Relaxed structures: RuRh2Al3

One point defect at a time was put into RuRh2Al3: Ru-on-Al antisite (14-fold site); H interstitial; B interstitial. The perfect cell has 24 atoms. Its lattice was held, and the atoms relaxed.

RuRh2Al3 (P4/mmm), relaxed in r2SCAN+SOC:
{"group": "P4/mmm", "cell": {"a": 2.98, "c": 8.92}, "sites": [["Al", "1d", 0.5, 0.5, 0.5], ["Al", "2h", 0.5, 0.5, 0.1608], ["Rh", "2g", 0, 0, 0.3346], ["Ru", "1a", 0, 0, 0]]}

A neutral Ru-on-Al antisite (14-fold site) in RuRh2Al3 (P4/mmm), 24-atom cell, relaxed in r2SCAN:
{"group": "I4mm", "cell": {"a": 5.96, "c": 17.839}, "sites": [["Al", "2a", 0, 0, 0.0019], ["Al", "2a", 0, 0, 0.1689], ["Al", "2a", 0, 0, 0.4967], ["Al", "2a", 0, 0, 0.6655], ["Al", "2a", 0, 0, 0.8311], ["Al", "4b", 0, 0.5, 0.0005], ["Al", "4b", 0, 0.5, 0.1684], ["Al", "4b", 0, 0.5, 0.3332], ["Rh", "8c", 0.246, 0.246, 0.9183], ["Rh", "8c", 0.2495, 0.2495, 0.583], ["Ru", "2a", 0, 0, 0.3267], ["Ru", "8c", 0.2479, 0.2479, 0.7501]]}

A neutral Ru-on-Al antisite (14-fold site) in RuRh2Al3 (P4/mmm), 24-atom cell, relaxed in PBEsol:
{"group": "I4mm", "cell": {"a": 5.946, "c": 17.814}, "sites": [["Al", "2a", 0, 0, 0.002], ["Al", "2a", 0, 0, 0.169], ["Al", "2a", 0, 0, 0.4968], ["Al", "2a", 0, 0, 0.6653], ["Al", "2a", 0, 0, 0.8313], ["Al", "4b", 0, 0.5, 0.0005], ["Al", "4b", 0, 0.5, 0.1683], ["Al", "4b", 0, 0.5, 0.3331], ["Rh", "8c", 0.2463, 0.2463, 0.9181], ["Rh", "8c", 0.2495, 0.2495, 0.583], ["Ru", "2a", 0, 0, 0.3269], ["Ru", "8c", 0.2479, 0.2479, 0.7501]]}

A neutral Ru-on-Al antisite (14-fold site) in RuRh2Al3 (P4/mmm), 24-atom cell, relaxed in r2SCAN+SOC:
{"group": "I4mm", "cell": {"a": 5.96, "c": 17.841}, "sites": [["Al", "2a", 0, 0, 0.0019], ["Al", "2a", 0, 0, 0.1689], ["Al", "2a", 0, 0, 0.4967], ["Al", "2a", 0, 0, 0.6655], ["Al", "2a", 0, 0, 0.8311], ["Al", "4b", 0, 0.5, 0.0004], ["Al", "4b", 0, 0.5, 0.1684], ["Al", "4b", 0, 0.5, 0.3331], ["Rh", "8c", 0.2459, 0.2459, 0.9183], ["Rh", "8c", 0.2495, 0.2495, 0.583], ["Ru", "2a", 0, 0, 0.3268], ["Ru", "8c", 0.248, 0.248, 0.75]]}

A neutral H interstitial in RuRh2Al3 (P4/mmm), 24-atom cell, relaxed in r2SCAN:
{"group": "Imm2", "cell": {"a": 5.96, "b": 17.839, "c": 5.96}, "sites": [["Al", "4d", 0, 0.0808, 0.9876], ["Al", "4d", 0, 0.0811, 0.4807], ["Al", "4d", 0, 0.25, 0.9863], ["Al", "4d", 0, 0.2502, 0.487], ["Al", "4d", 0, 0.4144, 0.4965], ["Al", "4d", 0, 0.4192, 0.982], ["H", "2b", 0, 0.5, 0.3338], ["Rh", "8e", 0.2488, 0.1682, 0.2374], ["Rh", "8e", 0.2499, 0.167, 0.7361], ["Ru", "4c", 0.2431, 0, 0.7325], ["Ru", "4c", 0.2496, 0.5, 0.7334]]}

A neutral H interstitial in RuRh2Al3 (P4/mmm), 24-atom cell, relaxed in PBEsol:
{"group": "Imm2", "cell": {"a": 5.946, "b": 17.814, "c": 5.946}, "sites": [["Al", "4d", 0, 0.0811, 0.9881], ["Al", "4d", 0, 0.0814, 0.4801], ["Al", "4d", 0, 0.25, 0.9866], ["Al", "4d", 0, 0.2501, 0.487], ["Al", "4d", 0, 0.4142, 0.4961], ["Al", "4d", 0, 0.4191, 0.983], ["H", "2b", 0, 0.5, 0.3328], ["Rh", "8e", 0.2489, 0.1683, 0.2376], ["Rh", "8e", 0.2497, 0.167, 0.7361], ["Ru", "4c", 0.2418, 0, 0.7322], ["Ru", "4c", 0.2491, 0.5, 0.7333]]}

A neutral H interstitial in RuRh2Al3 (P4/mmm), 24-atom cell, relaxed in r2SCAN+SOC:
{"group": "Imm2", "cell": {"a": 5.96, "b": 17.841, "c": 5.96}, "sites": [["Al", "4d", 0, 0.0808, 0.9876], ["Al", "4d", 0, 0.0811, 0.4807], ["Al", "4d", 0, 0.25, 0.9863], ["Al", "4d", 0, 0.2501, 0.487], ["Al", "4d", 0, 0.4144, 0.4965], ["Al", "4d", 0, 0.4192, 0.982], ["H", "2b", 0, 0.5, 0.3338], ["Rh", "8e", 0.2488, 0.1682, 0.2374], ["Rh", "8e", 0.2499, 0.167, 0.7361], ["Ru", "4c", 0.243, 0, 0.7325], ["Ru", "4c", 0.2496, 0.5, 0.7334]]}

A neutral B interstitial in RuRh2Al3 (P4/mmm), 24-atom cell, relaxed in r2SCAN:
{"group": "I4/mmm", "cell": {"a": 5.96, "c": 17.839}, "sites": [["Al", "4d", 0, 0.5, 0.25], ["Al", "4e", 0, 0, 0.0806], ["Al", "4e", 0, 0, 0.2483], ["Al", "4e", 0, 0, 0.3922], ["Al", "8g", 0, 0.5, 0.082], ["B", "2b", 0, 0, 0.5], ["Rh", "16m", 0.2453, 0.2453, 0.1687], ["Ru", "8h", 0.2443, 0.2443, 0.5]]}

A neutral B interstitial in RuRh2Al3 (P4/mmm), 24-atom cell, relaxed in PBEsol:
{"group": "I4/mmm", "cell": {"a": 5.946, "c": 17.814}, "sites": [["Al", "4d", 0, 0.5, 0.25], ["Al", "4e", 0, 0, 0.0807], ["Al", "4e", 0, 0, 0.2485], ["Al", "4e", 0, 0, 0.3923], ["Al", "8g", 0, 0.5, 0.0821], ["B", "2b", 0, 0, 0.5], ["Rh", "16m", 0.245, 0.245, 0.1687], ["Ru", "8h", 0.2448, 0.2448, 0.5]]}

A neutral B interstitial in RuRh2Al3 (P4/mmm), 24-atom cell, relaxed in r2SCAN+SOC:
{"group": "I4/mmm", "cell": {"a": 5.96, "c": 17.841}, "sites": [["Al", "4d", 0, 0.5, 0.25], ["Al", "4e", 0, 0, 0.0806], ["Al", "4e", 0, 0, 0.2483], ["Al", "4e", 0, 0, 0.3922], ["Al", "8g", 0, 0.5, 0.082], ["B", "2b", 0, 0, 0.5], ["Rh", "16m", 0.2453, 0.2453, 0.1687], ["Ru", "8h", 0.2443, 0.2443, 0.5]]}
